Relaxed structures: Zr2Ga

Films of Zr2Ga were cut with (10-10) or (11-20) faces. Each has the bulk's composition, and bare surfaces. The in-plane lattice was held at the bulk's, and all atoms relaxed.

Zr2Ga (P63/mmc), relaxed in r2SCAN:
{"group": "P6_3/mmc", "cell": {"a": 4.858, "c": 5.857}, "sites": [["Ga", "2d", "1/3", "2/3", 0.75], ["Zr", "2a", 0, 0, 0], ["Zr", "2c", "1/3", "2/3", 0.25]]}

Zr2Ga (P63/mmc), relaxed in PBEsol:
{"group": "P6_3/mmc", "cell": {"a": 4.815, "c": 5.779}, "sites": [["Ga", "2d", "1/3", "2/3", 0.75], ["Zr", "2a", 0, 0, 0], ["Zr", "2c", "1/3", "2/3", 0.25]]}

Zr2Ga (P63/mmc), relaxed in r2SCAN+rVV10:
{"group": "P6_3/mmc", "cell": {"a": 4.844, "c": 5.834}, "sites": [["Ga", "2d", "1/3", "2/3", 0.75], ["Zr", "2a", 0, 0, 0], ["Zr", "2c", "1/3", "2/3", 0.25]]}

The (10-10) surface of Zr2Ga (P63/mmc), 12.5 Å film, relaxed in r2SCAN:
18
Lattice="4.8582 0 0 0 5.8572 0 0 0 24.1255" pbc="T T F"
Zr 0 1.464 6.471
Ga 0 4.393 6.566
Zr 2.429 2.936 7.789
Zr 2.429 5.849 7.789
Ga 0 1.464 9.243
Zr 0 4.393 9.276
Zr 2.429 1.464 10.671
Ga 2.429 4.393 10.668
Zr 0 0 12.063
Zr 0 2.929 12.063
Ga 2.429 1.464 13.458
Zr 2.429 4.393 13.455
Zr 0 1.464 14.85
Ga 0 4.393 14.883
Zr 2.429 0.008 16.336
Zr 2.429 2.921 16.336
Ga 0 1.464 17.56
Zr 0 4.393 17.655

The (10-10) surface of Zr2Ga (P63/mmc), 12.5 Å film, relaxed in PBEsol:
18
Lattice="4.8146 0 0 0 5.7794 0 0 0 24.1255" pbc="T T F"
Zr 0 1.445 6.563
Ga 0 4.335 6.611
Zr 2.407 2.899 7.823
Zr 2.407 5.77 7.823
Ga 0 1.445 9.291
Zr 0 4.335 9.301
Zr 2.407 1.445 10.691
Ga 2.407 4.335 10.675
Zr 0 0 12.063
Zr 0 2.89 12.063
Zr 2.407 4.335 13.435
Ga 2.407 1.445 13.451
Zr 0 1.445 14.825
Ga 0 4.335 14.834
Zr 2.407 0.01 16.303
Zr 2.407 2.88 16.303
Ga 0 1.445 17.515
Zr 0 4.335 17.563

The (10-10) surface of Zr2Ga (P63/mmc), 12.5 Å film, relaxed in r2SCAN+rVV10:
18
Lattice="4.8445 0 0 0 5.8338 0 0 0 24.1255" pbc="T T F"
Zr 0 1.458 6.478
Ga 0 4.375 6.578
Zr 2.422 2.924 7.802
Zr 2.422 5.827 7.802
Ga 0 1.458 9.247
Zr 0 4.375 9.285
Zr 2.422 1.458 10.674
Ga 2.422 4.375 10.671
Zr 0 0 12.063
Zr 0 2.917 12.063
Ga 2.422 1.458 13.454
Zr 2.422 4.375 13.452
Zr 0 1.458 14.841
Ga 0 4.375 14.878
Zr 2.422 0.007 16.323
Zr 2.422 2.91 16.323
Ga 0 1.458 17.548
Zr 0 4.375 17.648

The (11-20) surface of Zr2Ga (P63/mmc), 9.6 Å film, relaxed in r2SCAN:
24
Lattice="5.8572 0 0 0 8.4146 0 0 0 20.2263" pbc="T T F"
Zr 4.393 1.312 6.46
Ga 1.464 1.523 6.5
Zr 0 4.207 6.543
Zr 2.929 4.207 6.543
Ga 4.393 6.892 6.5
Zr 1.464 7.103 6.46
Zr 0 0 8.803
Zr 2.929 0 8.803
Ga 4.393 2.806 8.864
Ga 1.464 5.608 8.864
Zr 1.464 2.813 8.951
Zr 4.393 5.602 8.951
Zr 4.393 1.395 11.275
Zr 1.464 7.02 11.275
Ga 1.464 1.401 11.362
Zr 0 4.207 11.423
Zr 2.929 4.207 11.423
Ga 4.393 7.014 11.362
Zr 0 0 13.683
Zr 2.929 0 13.683
Ga 4.393 2.685 13.727
Ga 1.464 5.73 13.727
Zr 1.464 2.895 13.766
Zr 4.393 5.519 13.766

The (11-20) surface of Zr2Ga (P63/mmc), 9.6 Å film, relaxed in PBEsol:
24
Lattice="5.7794 0 0 0 8.3391 0 0 0 20.2263" pbc="T T F"
Zr 4.335 1.317 6.523
Ga 1.445 1.498 6.526
Ga 4.335 6.841 6.526
Zr 1.445 7.022 6.523
Zr 0 4.17 6.59
Zr 2.89 4.17 6.59
Zr 0 0 8.828
Zr 2.89 0 8.828
Ga 4.335 2.783 8.889
Ga 1.445 5.556 8.889
Zr 1.445 2.79 8.956
Zr 4.335 5.549 8.956
Ga 1.445 1.386 11.338
Zr 4.335 1.38 11.27
Zr 1.445 6.959 11.27
Ga 4.335 6.953 11.338
Zr 0 4.17 11.398
Zr 2.89 4.17 11.398
Zr 0 0 13.637
Zr 2.89 0 13.637
Ga 4.335 2.671 13.701
Zr 1.445 2.853 13.703
Zr 4.335 5.486 13.703
Ga 1.445 5.668 13.701

The (11-20) surface of Zr2Ga (P63/mmc), 9.6 Å film, relaxed in r2SCAN+rVV10:
24
Lattice="5.8338 0 0 0 8.3909 0 0 0 20.2263" pbc="T T F"
Zr 4.375 1.308 6.465
Ga 1.458 1.518 6.508
Zr 0 4.195 6.547
Zr 2.917 4.195 6.547
Ga 4.375 6.873 6.508
Zr 1.458 7.083 6.465
Zr 0 0 8.812
Zr 2.917 0 8.812
Ga 4.375 2.797 8.865
Ga 1.458 5.594 8.865
Zr 1.458 2.804 8.954
Zr 4.375 5.587 8.954
Zr 4.375 1.391 11.272
Zr 1.458 7 11.272
Ga 1.458 1.398 11.361
Zr 0 4.195 11.414
Zr 2.917 4.195 11.414
Ga 4.375 6.993 11.361
Zr 0 0 13.68
Zr 2.917 0 13.68
Ga 4.375 2.677 13.719
Ga 1.458 5.713 13.719
Zr 1.458 2.888 13.761
Zr 4.375 5.503 13.761
